Crystal record: La2Co4B2SiGe (Amm2)

La2Co4B2SiGe was modelled from LaCo2BGe (I4mm) by replacing 50% of the Ge by Si in an ordered pattern.

Method
Structure relaxed by r2SCAN in a DFT program. Relaxed separately: the hybrid HSE06 and PBEsol.

Computing times, on virtual CPUs of a shared Intel Xeon server
Method | k-points | One run
r2SCAN | 6×7×7 | 4.5 min on 2 CPUs
PBEsol | 6×7×7 | 2.9 min on 1 CPU
r2SCAN+rVV10 | 6×7×7 | 2.8 min on 2 CPUs
HSE06 | 6×7×7 | 4.7 min on 16 CPUs
One run is the wall time to compute the 10-atom cell from scratch, at fixed geometry with those k-points, plus any analysis of its bands, orbitals and charges, which differs between methods.

The properties listed below are for a state with no moment on Co. HSE06 tends to make a metal's bands too wide and its moments too large, so a GGA is often nearer to measurement. The density of states is a broadened average over interpolated bands, and can be 20% or more from the value at the Fermi level itself.

Structure
The crystal is orthorhombic (Amm2). Its primitive cell in JSON:
{"lattice_angstrom": [[-3.7153, 3.7153, 0.0], [-3.7147, -3.7147, 0.0], [1.8574, 1.8574, 5.4577]], "species": ["B", "B", "Co", "Co", "Co", "Co", "Si", "Ge", "La", "La"], "fractional": [[0.5, 0.159, 0.3179], [0.0, 0.6568, 0.3137], [0.7512, 0.4737, 0.4487], [0.2488, 0.975, 0.4487], [0.7512, 0.975, 0.4487], [0.2488, 0.4737, 0.4487], [0.0, 0.3369, 0.6738], [0.5, 0.8472, 0.6944], [0.0, 0.998, 0.996], [0.5, 0.4971, 0.9942]]}

Properties
Property | Method and value
Formation energy (eV/atom) | r2SCAN gives −0.463, HSE06 gives −0.320, PBEsol gives −0.556
Volume per atom (Å³) | r2SCAN gives 15.06, HSE06 gives 14.87, PBEsol gives 14.57
Bulk modulus (GPa) | PBEsol gives 124
Density of states within 0.4 eV of E_F (states/eV per atom) | r2SCAN gives 0.54, HSE06 gives 0.36, PBEsol gives 0.57

It has no band gap in r2SCAN, and the states at the Fermi level are mainly Co d and La d. It has none in HSE06 either.

Stability
At 0 K, r2SCAN finds no imaginary vibration at the zone centre.